ScGe2SbSeS4 (Cm)

ScGe2SbSeS4 was built from ScGe2SbTe5 (Cm; itself made from Ge2Sb2Te5 by substitution) by replacing Te by Se, then replacing 80% of the Se by S in an ordered pattern.

Our DFT code relaxed the cell in HSE06, with our DFT code's soft PAW datasets, plane waves to 420 eV, Gaussian smearing of 0.02 eV, and energies, forces and stresses corrected to twice the k-points along each axis by r2SCAN's change. A copy was also relaxed with r2SCAN (our DFT code) and the hybrid HSE12+SOC (our DFT code).

Computing times, on virtual CPUs of a shared AMD EPYC server
Method | k-points | One run
HSE06 (our DFT code) | 3×3×2 | 90 s on 1 CPU
r2SCAN (our DFT code) | 5×5×4 | 84 s on 1 CPU
r2SCAN+rVV10 (our DFT code) | 5×5×4 | 40 s on 1 CPU
HSE12+SOC (our DFT code) | 3×3×2 | 2.6 min on 6 CPUs
RPA@r2SCAN (VASP) | n/a | not given
One run is the wall time to compute the 9-atom cell from scratch, at fixed geometry with those k-points, plus any analysis of its bands, orbitals and charges, which differs between methods. Semilocal runs correct the energies, forces and stresses of HSE06 (our DFT code) and HSE12+SOC (our DFT code) for a coarse k-mesh, and a single run's time leaves them out. The RPA's time for a cell covers about twenty starts of its program, on the primitive cell and several k-meshes, which count as one run.

The formation energy's elemental references include the S8 molecule. HSE12 is a refit of the screened hybrid HSE06, with more exact exchange. The HSE06 k-mesh is coarse, which can put its gap about 0.05 eV off.

The crystal is monoclinic (Cm). Its primitive cell in JSON:
{"lattice_angstrom": [[6.2318, -2.7298, -0.1475], [6.2318, 2.7298, -0.1475], [-6.3726, 0.0, 6.5617]], "species": ["Sc", "Ge", "Ge", "Sb", "S", "S", "S", "S", "Se"], "fractional": [[0.1029, 0.1029, 0.3955], [0.4814, 0.4814, 0.0117], [0.2756, 0.2756, 0.2147], [0.932, 0.932, 0.6008], [0.3795, 0.3795, 0.5602], [0.1984, 0.1984, 0.7521], [0.0119, 0.0119, 0.0434], [0.8266, 0.8266, 0.2502], [0.5917, 0.5917, 0.3715]]}

Band gap (eV): HSE06 gives 1.64, r2SCAN gives 1.25, HSE12+SOC gives 1.81
Formation energy (eV/atom): HSE06 gives −0.696, r2SCAN gives −0.729
Volume per atom (Å³): HSE06 gives 24.24, r2SCAN gives 24.05, HSE12+SOC gives 24.37
Harmonic-mean electron mass (m_e): r2SCAN gives 0.419, HSE12+SOC gives 0.442

PBEsol in our DFT code disagrees on the volume per atom, giving 22.12 Å³.

At 0 K, HSE06 finds it unstable, with imaginary vibration at the zone centre (down to 119i cm⁻¹). The RPA's numerical error is about 5 meV per atom in a crystal with a clear gap and 15 in one without, or at times three times that, so it doesn't resolve smaller differences. In RPA@r2SCAN (VASP), at the HSE06 geometry, this crystal's formation energy from the elements is −0.731 eV/atom.